Relaxed structures: Ca3GeN

One point defect at a time was put into Ca3GeN: N vacancy; Ge-on-N antisite. The perfect cell has 35 atoms. Its lattice was held, and the atoms relaxed.

Ca3GeN (Pm-3m), relaxed in r2SCAN:
{"group": "Pm-3m", "cell": {"a": 4.792}, "sites": [["Ca", "3c", 0, 0.5, 0.5], ["Ge", "1a", 0, 0, 0], ["N", "1b", 0.5, 0.5, 0.5]]}

A neutral N vacancy in Ca3GeN (Pm-3m), 35-atom cell, relaxed in r2SCAN:
{"group": "R-3", "cell": {"a": 17.93, "c": 8.3}, "sites": [["Ca", "9e", 0, 0.5, 0], ["Ca", "18f", 0.0226, 0.6198, 0.3338], ["Ca", "18f", 0.0246, 0.1268, 0.3211], ["Ca", "18f", 0.0733, 0.8564, 0.9992], ["Ge", "3a", 0, 0, 0], ["Ge", "18f", 0.0462, 0.232, 0.6633], ["N", "18f", 0.047, 0.2385, 0.166]]}

A neutral N vacancy in Ca3GeN (Pm-3m), 35-atom cell, relaxed in PBEsol:
{"group": "R-3", "cell": {"a": 17.793, "c": 8.236}, "sites": [["Ca", "9e", 0, 0.5, 0], ["Ca", "18f", 0.0227, 0.6197, 0.3337], ["Ca", "18f", 0.0246, 0.1263, 0.3219], ["Ca", "18f", 0.0732, 0.8565, 0.9993], ["Ge", "3a", 0, 0, 0], ["Ge", "18f", 0.0463, 0.2323, 0.6634], ["N", "18f", 0.047, 0.2382, 0.1664]]}

A neutral Ge-on-N antisite in Ca3GeN (Pm-3m), 35-atom cell, relaxed in r2SCAN:
{"group": "R-3", "cell": {"a": 17.93, "c": 8.3}, "sites": [["Ca", "9e", 0, 0.5, 0], ["Ca", "18f", 0.0232, 0.6214, 0.3352], ["Ca", "18f", 0.0255, 0.1316, 0.3113], ["Ca", "18f", 0.0748, 0.8549, 0.9988], ["Ge", "3a", 0, 0, 0], ["Ge", "3b", 0, 0, 0.5], ["Ge", "18f", 0.0461, 0.2324, 0.6628], ["N", "18f", 0.048, 0.2427, 0.1591]]}

A neutral Ge-on-N antisite in Ca3GeN (Pm-3m), 35-atom cell, relaxed in PBEsol:
{"group": "R-3", "cell": {"a": 17.793, "c": 8.236}, "sites": [["Ca", "9e", 0, 0.5, 0], ["Ca", "18f", 0.0233, 0.6216, 0.3355], ["Ca", "18f", 0.0255, 0.1315, 0.3109], ["Ca", "18f", 0.0748, 0.8547, 0.9987], ["Ge", "3a", 0, 0, 0], ["Ge", "3b", 0, 0, 0.5], ["Ge", "18f", 0.046, 0.2316, 0.6621], ["N", "18f", 0.0481, 0.2428, 0.1588]]}
